Relaxed structures: RbKZnTe

In RbKZnTe, every Te atom was replaced by S or Se. Each began in the structure of RbKZnTe, and the atoms and the lattice relaxed within its symmetry.

RbKZnTe (F-43m), relaxed in PBEsol (ABINIT):
{"group": "F-43m", "cell": {"a": 8.304}, "sites": [["K", "4b", 0, 0, 0.5], ["Rb", "4a", 0, 0, 0], ["Te", "4c", 0.25, 0.25, 0.25], ["Zn", "4d", 0.25, 0.25, 0.75]]}

RbKZnTe (F-43m), relaxed in AM05+U (VASP):
{"group": "F-43m", "cell": {"a": 8.417}, "sites": [["K", "4b", 0, 0, 0.5], ["Rb", "4a", 0, 0, 0], ["Te", "4c", 0.25, 0.25, 0.25], ["Zn", "4d", 0.25, 0.25, 0.75]]}

RbKZnTe (F-43m), relaxed in MS-B86bl (VASP):
{"group": "F-43m", "cell": {"a": 8.684}, "sites": [["K", "4b", 0, 0, 0.5], ["Rb", "4a", 0, 0, 0], ["Te", "4d", 0.25, 0.25, 0.75], ["Zn", "4c", 0.25, 0.25, 0.25]]}

RbKZnTe (F-43m), relaxed in AM05 (SIESTA):
{"group": "F-43m", "cell": {"a": 8.223}, "sites": [["K", "4b", 0, 0, 0.5], ["Rb", "4a", 0, 0, 0], ["Te", "4d", 0.25, 0.25, 0.75], ["Zn", "4c", 0.25, 0.25, 0.25]]}

RbKZnS (F-43m), relaxed in AM05+U (VASP):
{"group": "F-43m", "cell": {"a": 7.858}, "sites": [["K", "4b", 0, 0, 0.5], ["Rb", "4a", 0, 0, 0], ["S", "4d", 0.25, 0.25, 0.75], ["Zn", "4c", 0.25, 0.25, 0.25]]}

RbKZnS (F-43m), relaxed in r2SCAN (GPAW):
{"group": "F-43m", "cell": {"a": 7.849}, "sites": [["K", "4b", 0, 0, 0.5], ["Rb", "4a", 0, 0, 0], ["S", "4d", 0.25, 0.25, 0.75], ["Zn", "4c", 0.25, 0.25, 0.25]]}

RbKZnS (F-43m), relaxed in MS-B86bl (VASP):
{"group": "F-43m", "cell": {"a": 8.087}, "sites": [["K", "4b", 0, 0, 0.5], ["Rb", "4a", 0, 0, 0], ["S", "4c", 0.25, 0.25, 0.25], ["Zn", "4d", 0.25, 0.25, 0.75]]}

RbKZnS (F-43m), relaxed in HSE06 (VASP):
{"group": "F-43m", "cell": {"a": 7.932}, "sites": [["K", "4b", 0, 0, 0.5], ["Rb", "4a", 0, 0, 0], ["S", "4d", 0.25, 0.25, 0.75], ["Zn", "4c", 0.25, 0.25, 0.25]]}

RbKZnS (F-43m), relaxed in AM05 (SIESTA):
{"group": "F-43m", "cell": {"a": 7.7}, "sites": [["K", "4b", 0, 0, 0.5], ["Rb", "4a", 0, 0, 0], ["S", "4c", 0.25, 0.25, 0.25], ["Zn", "4d", 0.25, 0.25, 0.75]]}

RbKZnSe (F-43m), relaxed in AM05+U (VASP):
{"group": "F-43m", "cell": {"a": 8.053}, "sites": [["K", "4b", 0, 0, 0.5], ["Rb", "4a", 0, 0, 0], ["Se", "4d", 0.25, 0.25, 0.75], ["Zn", "4c", 0.25, 0.25, 0.25]]}

RbKZnSe (F-43m), relaxed in r2SCAN (GPAW):
{"group": "F-43m", "cell": {"a": 8.043}, "sites": [["K", "4b", 0, 0, 0.5], ["Rb", "4a", 0, 0, 0], ["Se", "4d", 0.25, 0.25, 0.75], ["Zn", "4c", 0.25, 0.25, 0.25]]}

RbKZnSe (F-43m), relaxed in MS-B86bl (VASP):
{"group": "F-43m", "cell": {"a": 8.275}, "sites": [["K", "4b", 0, 0, 0.5], ["Rb", "4a", 0, 0, 0], ["Se", "4c", 0.25, 0.25, 0.25], ["Zn", "4d", 0.25, 0.25, 0.75]]}

RbKZnSe (F-43m), relaxed in HSE06 (VASP):
{"group": "F-43m", "cell": {"a": 8.129}, "sites": [["K", "4b", 0, 0, 0.5], ["Rb", "4a", 0, 0, 0], ["Se", "4c", 0.25, 0.25, 0.25], ["Zn", "4d", 0.25, 0.25, 0.75]]}

RbKZnSe (F-43m), relaxed in AM05 (SIESTA):
{"group": "F-43m", "cell": {"a": 7.894}, "sites": [["K", "4b", 0, 0, 0.5], ["Rb", "4a", 0, 0, 0], ["Se", "4c", 0.25, 0.25, 0.25], ["Zn", "4d", 0.25, 0.25, 0.75]]}

RbKZnSe (F-43m), held on the lattice of RbKZnTe, relaxed in PBEsol (ABINIT):
{"group": "F-43m", "cell": {"a": 8.304}, "sites": [["K", "4b", 0, 0, 0.5], ["Rb", "4a", 0, 0, 0], ["Se", "4d", 0.25, 0.25, 0.75], ["Zn", "4c", 0.25, 0.25, 0.25]]}

RbKZnSe (F-43m), held on the lattice of RbKZnTe, relaxed in AM05+U (VASP):
{"group": "F-43m", "cell": {"a": 8.417}, "sites": [["K", "4b", 0, 0, 0.5], ["Rb", "4a", 0, 0, 0], ["Se", "4d", 0.25, 0.25, 0.75], ["Zn", "4c", 0.25, 0.25, 0.25]]}

RbKZnSe (F-43m), held on the lattice of RbKZnTe, relaxed in r2SCAN (GPAW):
{"group": "F-43m", "cell": {"a": 8.417}, "sites": [["K", "4b", 0, 0, 0.5], ["Rb", "4a", 0, 0, 0], ["Se", "4d", 0.25, 0.25, 0.75], ["Zn", "4c", 0.25, 0.25, 0.25]]}

RbKZnSe (F-43m), held on the lattice of RbKZnTe, relaxed in MS-B86bl (VASP):
{"group": "F-43m", "cell": {"a": 8.684}, "sites": [["K", "4b", 0, 0, 0.5], ["Rb", "4a", 0, 0, 0], ["Se", "4c", 0.25, 0.25, 0.25], ["Zn", "4d", 0.25, 0.25, 0.75]]}

RbKZnSe (F-43m), held on the lattice of RbKZnTe, relaxed in HSE06 (VASP):
{"group": "F-43m", "cell": {"a": 8.491}, "sites": [["K", "4b", 0, 0, 0.5], ["Rb", "4a", 0, 0, 0], ["Se", "4c", 0.25, 0.25, 0.25], ["Zn", "4d", 0.25, 0.25, 0.75]]}

RbKZnSe (F-43m), held on the lattice of RbKZnTe, relaxed in AM05 (SIESTA):
{"group": "F-43m", "cell": {"a": 8.223}, "sites": [["K", "4b", 0, 0, 0.5], ["Rb", "4a", 0, 0, 0], ["Se", "4c", 0.25, 0.25, 0.25], ["Zn", "4d", 0.25, 0.25, 0.75]]}
